Crystal record: AlVC2 (P3m1)

The starting structure is that of SiC (P6_3mc), with Si replaced by equal parts of Al and V in one ordered arrangement.

How was it computed?
PBEsol: plane-wave DFT (VASP), gave the structure
PET-OMAD-S: machine-learned potential, relaxed for itself

Computing times, on virtual CPUs of a shared server
Method | k-points | One run
PBEsol (VASP) | 14×14×5 | 3.1 min on 1 CPU
revTPSS (VASP) | 14×14×5 | 5.6 min on 2 CPUs
PET-OMAD-S | n/a | under 1 s on 1 CPU
One run is the wall time to compute the 8-atom cell from scratch, at fixed geometry with those k-points, plus any analysis of its bands, orbitals and charges, which differs between methods.

The density of states is a broadened average over interpolated bands, and can be 20% or more from the value at the Fermi level itself. The formation energy's elemental references include diamond-cubic C.

Where are the atoms?
The crystal is trigonal (P3m1). Its primitive cell in fractional coordinates:
a, b, c = 3.397, 3.397, 8.366 Å; α, β, γ = 90°, 90°, 120°
C 0 0 0.6886
C 0.6667 0.3333 0.2391
C 0.3333 0.6667 0.4591
C 0.3333 0.6667 0.979
Al 0 0 0.9566
Al 0.3333 0.6667 0.727
V 0.6667 0.3333 0.4801
V 0.3333 0.6667 0.2225

What is known of its stability?
At 0 K, PET-OMAD-S finds no imaginary vibration in a supercell of 32 atoms. In PBEsol it is unstable against its elements.

What does the calculation predict?
Formation energy (eV/atom): PBEsol gives 0.154, PET-OMAD-S gives 0.151
Volume per atom (Å³): PBEsol gives 10.45, PET-OMAD-S gives 10.41
Bulk modulus (GPa): PET-OMAD-S gives 188
Density of states at E_F (states/eV per atom): PBEsol gives 0.27

It has no band gap in PBEsol, and the states at the Fermi level are mainly V d.